Relaxed structures: Mo4IrPt3

The amount of Ta in Mo4IrPt3 was varied, by putting it in place of one Mo atom (site 4 of 4) in cells of 32, 16 and 8 atoms. In each cell the atoms and the lattice relaxed.

Ta substituting for Mo (site 4 of 4) in Mo4IrPt3 (Pmm2), 6.25% Ta, relaxed in LDA (VASP):
{"group": "Fmm2", "cell": {"a": 8.863, "b": 10.879, "c": 19.482}, "sites": [["Ir", "16e", 0.2491, 0.1259, 0.3332], ["Mo", "4a", 0, 0, 0.0406], ["Mo", "4a", 0, 0, 0.2927], ["Mo", "4a", 0, 0, 0.5409], ["Mo", "8b", 0.25, 0.25, 0.2102], ["Mo", "8b", 0.25, 0.25, 0.4569], ["Mo", "8c", 0, 0.248, 0.2915], ["Mo", "8c", 0, 0.2499, 0.5408], ["Mo", "8d", 0.2467, 0, 0.2094], ["Mo", "8d", 0.2496, 0, 0.9566], ["Pt", "8c", 0, 0.1249, 0.417], ["Pt", "8c", 0, 0.1249, 0.6671], ["Pt", "8c", 0, 0.1253, 0.1666], ["Pt", "8c", 0, 0.1258, 0.9173], ["Pt", "16e", 0.2499, 0.1251, 0.5833], ["Ta", "4a", 0, 0, 0.793]]}

Ta substituting for Mo (site 4 of 4) in Mo4IrPt3 (Pmm2), 12.5% Ta, relaxed in LDA (VASP):
16
Lattice="-2.7249 4.4413 0 -2.7249 -4.4413 0 2.7249 0 9.7436" pbc="T T T"
Ta -2.725 -2.221 0.849
Mo -2.725 2.221 0.807
Ir -4.087 0 1.62
Ir -1.362 0 1.62
Pt -1.355 -2.221 3.269
Pt -1.37 2.221 3.269
Mo -2.725 -0.003 4.026
Mo 0 0.003 4.026
Mo 0 -2.221 5.67
Mo 0 2.221 5.668
Pt -1.362 0 6.491
Pt 1.362 0 6.491
Pt -1.361 -2.221 8.122
Pt -1.364 2.221 8.122
Mo -2.725 -0.035 8.95
Mo 0 0.035 8.95

Ta substituting for Mo (site 4 of 4) in Mo4IrPt3 (Pmm2), 25% Ta, relaxed in LDA (VASP):
8
Lattice="2.7367 0 0 0 4.452 0 0 0 9.7611" pbc="T T T"
Ta 0 2.226 0.835
Ir 1.368 0 1.634
Pt 1.368 2.226 3.299
Mo 0 0 4.035
Mo 0 2.226 5.68
Pt 1.368 0 6.49
Pt 1.368 2.226 8.128
Mo 0 0 8.943
